Relaxed structures: SnGe5S3Te3

In SnGe5S3Te3, one Ge atom in 10 (site 3 of 5) was replaced by Li, Al or Ga. All runs used one cell of 24 atoms, in which the atoms and the lattice relaxed.

SnGe5S3Te3 (P1), relaxed in PBEsol:
24
Lattice="2.4239 -4.018 -6.3435 -2.5369 -4.1959 6.4136 -8.6783 -2.1256 -6.3082" pbc="T T T"
Ge -4.201 -6.167 -9.377
S -5.991 -6.108 -7.827
Ge -1.496 -6.113 -6.269
Sn -4.964 -4.196 -6.232
Te -7.642 -4.114 -4.759
Te -7.699 -8.221 -4.724
S -3.331 -6.064 -4.728
Te 0.118 -4.009 -4.689
Ge -2.442 -4.38 -3.171
Ge -6.681 -6.256 -2.999
Ge 0.958 -6.124 -2.899
Ge 1.015 -2.017 -2.934
S -1.255 -6.018 -1.654
Te -4.873 -4.095 -1.658
S -1.198 -1.911 -1.689
Te -4.93 -8.202 -1.623
S -8.472 -6.197 -1.448
Ge -0.297 -4.266 -0.166
Ge -0.241 -0.159 -0.201
Ge -3.976 -6.202 0.109
Sn -7.444 -4.285 0.147
S -5.811 -6.153 1.651
Te -2.363 -4.098 1.69
Ge -4.923 -4.469 3.207

Li substituting for Ge (site 3 of 5) in SnGe5S3Te3 (P1), 1 in 10, relaxed in PBEsol:
24
Lattice="2.4078 -4.0001 -6.424 -2.4334 -4.0815 6.4721 -8.4597 -2.0353 -6.376" pbc="T T T"
Ge -3.988 -6.048 -9.526
Li -7.314 -8.069 -9.009
S -5.852 -6.006 -8.023
Ge -1.411 -6.023 -6.302
Sn -4.848 -4.107 -6.328
Te -7.434 -8.033 -4.829
S -3.273 -5.995 -4.771
Te -7.482 -4.007 -4.814
Te 0.161 -4.005 -4.769
Ge -2.307 -4.339 -3.19
Ge 1.045 -1.987 -3.057
Ge -6.406 -6.09 -3.046
S -1.151 -1.907 -1.76
Te -4.713 -4.003 -1.689
Te -4.757 -8.024 -1.636
S -1.233 -5.939 -1.638
S -8.25 -6.017 -1.521
Ge -0.289 -4.182 -0.239
Ge -0.228 -0.117 -0.243
Sn -7.187 -4.16 0.122
Ge -3.709 -6.039 0.182
S -5.705 -6.005 1.634
Te -2.247 -3.92 1.722
Ge -4.785 -4.345 3.171

Al substituting for Ge (site 3 of 5) in SnGe5S3Te3 (P1), 1 in 10, relaxed in PBEsol:
24
Lattice="2.4398 -4.0493 -6.4665 -2.4649 -4.1466 6.5218 -8.4222 -2.0599 -6.3671" pbc="T T T"
Ge -3.958 -6.238 -9.476
Al -7.17 -8.183 -9.259
S -5.913 -6.345 -8.013
Sn -4.855 -8.209 -6.305
Ge -1.393 -6.045 -6.335
Sn -4.762 -4.194 -6.325
S -3.313 -5.895 -4.839
Te -7.408 -4.071 -4.791
S -3.178 -2.148 -4.787
Te -7.4 -8.175 -4.705
Te 0.232 -4.078 -4.726
Ge -2.378 -4.132 -3.333
Ge -6.459 -6.091 -3.007
Ge 0.937 -1.976 -3
Te -4.75 -8.144 -1.651
S -0.827 -6.131 -1.708
S -1.203 -1.86 -1.736
S -8.422 -5.882 -1.572
Te -4.679 -4.087 -1.597
Ge -0.223 -8.176 -0.192
Ge -0.165 -4.337 -0.153
Ge -3.74 -6.215 0.201
Te -2.266 -4.03 1.716
Ge -4.774 -4.466 3.288

Ga substituting for Ge (site 3 of 5) in SnGe5S3Te3 (P1), 1 in 10, relaxed in PBEsol:
24
Lattice="2.414 -4.0154 -6.4058 -2.5401 -4.2135 6.4864 -8.471 -2.1465 -6.2897" pbc="T T T"
Ge -4.045 -6.196 -9.383
Ga -7.385 -8.296 -9.195
S -5.903 -6.131 -7.878
Ge -1.434 -6.138 -6.251
Sn -4.819 -4.216 -6.254
Te -7.445 -4.129 -4.756
Te -7.53 -8.254 -4.693
S -3.312 -6.04 -4.749
Te 0.121 -3.998 -4.743
Ge -2.355 -4.416 -3.134
Ge 1.048 -2.047 -2.961
Ge -6.55 -6.265 -2.935
S -1.165 -1.912 -1.717
Te -4.855 -8.212 -1.607
S -1.22 -6.049 -1.645
Te -4.79 -4.12 -1.628
S -8.409 -6.128 -1.431
Ge -0.302 -4.304 -0.158
Ge -0.225 -0.138 -0.196
Ge -3.849 -6.242 0.204
Sn -7.285 -4.319 0.229
S -5.769 -6.171 1.694
Te -2.367 -4.124 1.69
Ge -4.849 -4.514 3.279
